Relaxed structures: Sr4AlGa3Si4H4

In Sr4AlGa3Si4H4, every Sr atom was replaced by Ca, Ba or Pb. Each began in the structure of Sr4AlGa3Si4H4, and the atoms and the lattice relaxed within its symmetry.

Sr4AlGa3Si4H4 (P3m1), relaxed in PBEsol:
{"group": "P3m1", "cell": {"a": 8.328, "c": 4.831}, "sites": [["Al", "1c", "2/3", "1/3", 0.5397], ["Ga", "3d", 0.1668, 0.3336, 0.5399], ["H", "1c", "2/3", "1/3", 0.904], ["H", "3d", 0.1668, 0.3337, 0.9035], ["Si", "1a", 0, 0, 0.4407], ["Si", "3d", 0.0012, 0.5006, 0.4411], ["Sr", "1b", "1/3", "2/3", 0.9915], ["Sr", "3d", 0.3326, 0.1663, 0.9928]]}

Ba4AlGa3Si4H4 (P3m1), held on the lattice of Sr4AlGa3Si4H4, relaxed in PBEsol:
{"group": "P3m1", "cell": {"a": 8.329, "c": 4.827}, "sites": [["Al", "1b", "1/3", "2/3", 0.4642], ["Ba", "1a", 0, 0, 0.0036], ["Ba", "3d", 0.5007, 0.0015, 0.0022], ["Ga", "3d", 0.3326, 0.1663, 0.4709], ["H", "1b", "1/3", "2/3", 0.1046], ["H", "3d", 0.3325, 0.1663, 0.113], ["Si", "1c", "2/3", "1/3", 0.5394], ["Si", "3d", 0.1663, 0.3325, 0.5407]]}
